Relaxed structures: VW2NbS8

The amount of As in VW2NbS8 was varied, by putting it in place of one S atom (next to 2 Nb and 1 W) in cells of 24 and 12 atoms. In each cell the atoms and the lattice relaxed.

VW2NbS8 (Pmm2), spin-polarized, relaxed in PBE+D3(BJ) (GPAW):
{"group": "Pmm2", "cell": {"a": 3.189, "b": 11.871, "c": 5.533}, "sites": [["Nb", "1d", 0.5, 0.5, 0.1709], ["S", "2g", 0, 0.1277, 0.6622], ["S", "2g", 0, 0.3654, 0.3365], ["S", "2h", 0.5, 0.1268, 0.1735], ["S", "2h", 0.5, 0.3687, 0.8282], ["V", "1a", 0, 0, 0.3294], ["W", "1b", 0, 0.5, 0.6608], ["W", "1c", 0.5, 0, 0.838]]}

As substituting for S (next to 2 Nb and 1 W) in VW2NbS8 (Pmm2), 6.25% As, spin-polarized, relaxed in PBE+D3(BJ) (GPAW):
24
Lattice="-6.3549 0 0 3.1774 -0.0153 5.5252 0 11.9247 -0.033" pbc="T T T"
Nb -4.814 5.995 0.926
Nb -1.541 5.995 0.926
S -4.763 10.415 0.928
S -1.592 10.415 0.928
S -4.774 1.494 0.977
S -1.581 1.494 0.977
V -3.177 -0.004 1.84
As 0 4.054 1.836
S -3.177 4.4 1.842
S -3.177 7.565 1.829
S 0 7.619 1.837
V 0 11.905 1.803
W -3.177 5.977 3.642
W 0 5.976 3.581
S -3.177 10.395 3.628
S 0 10.395 3.632
S -3.177 1.514 3.669
S 0 1.502 3.659
S -1.591 4.42 4.547
S 1.591 4.42 4.547
W -1.593 -0.01 4.632
W 1.593 -0.01 4.632
S -1.569 7.53 4.56
S 1.569 7.53 4.56

As substituting for S (next to 2 Nb and 1 W) in VW2NbS8 (Pmm2), 12.5% As, spin-polarized, relaxed in PBE+D3(BJ) (GPAW):
12
Lattice="-3.1227 0 0 0 -0.0056 -5.563 0 -12.0881 -0.0121" pbc="T T T"
S -1.561 -10.611 -4.622
Nb -1.561 -5.962 -4.621
S -1.561 -1.537 -4.608
S 0 -4.351 -3.707
V 0 -0.029 -3.722
As 0 -7.942 -3.634
S 0 -10.587 -1.911
W 0 -5.96 -1.924
S 0 -1.549 -1.892
S -1.561 -7.519 -0.944
S -1.561 -4.406 -0.945
W -1.561 -0.021 -0.911
